Relaxed structures: SrRu2IrGa4

One point defect at a time was put into SrRu2IrGa4: Ga vacancy (4-fold site); Sr vacancy; Ru-on-Sr antisite. The perfect cell has 32 atoms. Its lattice was held, and the atoms relaxed.

A neutral Ga vacancy (4-fold site) in SrRu2IrGa4 (R-3m), 32-atom cell, relaxed in r2SCAN:
{"group": "R3m", "cell": {"a": 8.427, "c": 27.799}, "sites": [["Ga", "3a", 0, 0, 0.3688], ["Ga", "3a", 0, 0, 0.6357], ["Ga", "3a", 0, 0, 0.9098], ["Ga", "9b", 0.0015, 0.5008, 0.632], ["Ga", "9b", 0.0023, 0.5011, 0.9086], ["Ga", "9b", 0.0047, 0.5023, 0.091], ["Ga", "9b", 0.1681, 0.3363, 0.7007], ["Ir", "3a", 0, 0, 0.0019], ["Ir", "9b", 0.1674, 0.3349, 0.3334], ["Ru", "3a", 0, 0, 0.2714], ["Ru", "3a", 0, 0, 0.7333], ["Ru", "9b", 0.0023, 0.5012, 0.2703], ["Ru", "9b", 0.0038, 0.5019, 0.7283], ["Sr", "3a", 0, 0, 0.5016], ["Sr", "9b", 0.1689, 0.3377, 0.8307]]}

A neutral Ga vacancy (4-fold site) in SrRu2IrGa4 (R-3m), 32-atom cell, relaxed in PBEsol:
{"group": "R3m", "cell": {"a": 8.411, "c": 27.362}, "sites": [["Ga", "3a", 0, 0, 0.1344], ["Ga", "3a", 0, 0, 0.4089], ["Ga", "3a", 0, 0, 0.8689], ["Ga", "9b", 0.0016, 0.5008, 0.1317], ["Ga", "9b", 0.0018, 0.5009, 0.4074], ["Ga", "9b", 0.0044, 0.5022, 0.5922], ["Ga", "9b", 0.1681, 0.3363, 0.2018], ["Ir", "3a", 0, 0, 0.5028], ["Ir", "9b", 0.1675, 0.3349, 0.8333], ["Ru", "3a", 0, 0, 0.2329], ["Ru", "3a", 0, 0, 0.7708], ["Ru", "9b", 0.002, 0.501, 0.7702], ["Ru", "9b", 0.0022, 0.5011, 0.2289], ["Sr", "3a", 0, 0, 0.0015], ["Sr", "9b", 0.17, 0.3401, 0.3304]]}

A neutral Sr vacancy in SrRu2IrGa4 (R-3m), 32-atom cell, relaxed in r2SCAN:
{"group": "R-3m", "cell": {"a": 8.427, "c": 27.799}, "sites": [["Ga", "6c", 0, 0, 0.1334], ["Ga", "6c", 0, 0, 0.4089], ["Ga", "18h", 0.0031, 0.5015, 0.8678], ["Ga", "18h", 0.0159, 0.508, 0.5927], ["Ir", "3b", 0, 0, 0.5], ["Ir", "9d", 0, 0.5, 0.5], ["Ru", "6c", 0, 0, 0.2317], ["Ru", "18h", 0.002, 0.501, 0.2276], ["Sr", "9e", 0, 0.5, 0]]}

A neutral Sr vacancy in SrRu2IrGa4 (R-3m), 32-atom cell, relaxed in PBEsol:
{"group": "R-3m", "cell": {"a": 8.411, "c": 27.362}, "sites": [["Ga", "6c", 0, 0, 0.1332], ["Ga", "6c", 0, 0, 0.4078], ["Ga", "18h", 0.0034, 0.5017, 0.8687], ["Ga", "18h", 0.018, 0.509, 0.5941], ["Ir", "3b", 0, 0, 0.5], ["Ir", "9d", 0, 0.5, 0.5], ["Ru", "6c", 0, 0, 0.2324], ["Ru", "18h", 0.0021, 0.5011, 0.2279], ["Sr", "9e", 0, 0.5, 0]]}

A neutral Ru-on-Sr antisite in SrRu2IrGa4 (R-3m), 32-atom cell, relaxed in r2SCAN:
{"group": "R3m", "cell": {"a": 8.427, "c": 27.799}, "sites": [["Ga", "3a", 0, 0, 0.1358], ["Ga", "3a", 0, 0, 0.4085], ["Ga", "3a", 0, 0, 0.5902], ["Ga", "3a", 0, 0, 0.8665], ["Ga", "9b", 0.0002, 0.5001, 0.1321], ["Ga", "9b", 0.0017, 0.5009, 0.8661], ["Ga", "9b", 0.0119, 0.506, 0.5924], ["Ga", "9b", 0.1692, 0.3384, 0.7392], ["Ir", "3a", 0, 0, 0.4989], ["Ir", "9b", 0.0022, 0.5011, 0.4993], ["Ru", "3a", 0, 0, 0.0446], ["Ru", "3a", 0, 0, 0.2306], ["Ru", "3a", 0, 0, 0.7681], ["Ru", "9b", 0.0008, 0.5004, 0.228], ["Ru", "9b", 0.167, 0.3341, 0.1035], ["Sr", "9b", 0.0006, 0.5003, 0.9987]]}

A neutral Ru-on-Sr antisite in SrRu2IrGa4 (R-3m), 32-atom cell, relaxed in PBEsol:
{"group": "R3m", "cell": {"a": 8.411, "c": 27.362}, "sites": [["Ga", "3a", 0, 0, 0.1339], ["Ga", "3a", 0, 0, 0.4058], ["Ga", "3a", 0, 0, 0.5899], ["Ga", "3a", 0, 0, 0.8653], ["Ga", "9b", 0.0025, 0.5012, 0.8656], ["Ga", "9b", 0.0156, 0.5078, 0.5928], ["Ga", "9b", 0.1667, 0.3334, 0.4632], ["Ga", "9b", 0.1695, 0.339, 0.7365], ["Ir", "3a", 0, 0, 0.4974], ["Ir", "9b", 0.0019, 0.501, 0.4982], ["Ru", "3a", 0, 0, 0.0407], ["Ru", "3a", 0, 0, 0.2303], ["Ru", "3a", 0, 0, 0.7663], ["Ru", "9b", 0.0012, 0.5006, 0.2268], ["Ru", "9b", 0.167, 0.334, 0.1016], ["Sr", "9b", 0.0008, 0.5004, 0.9974]]}
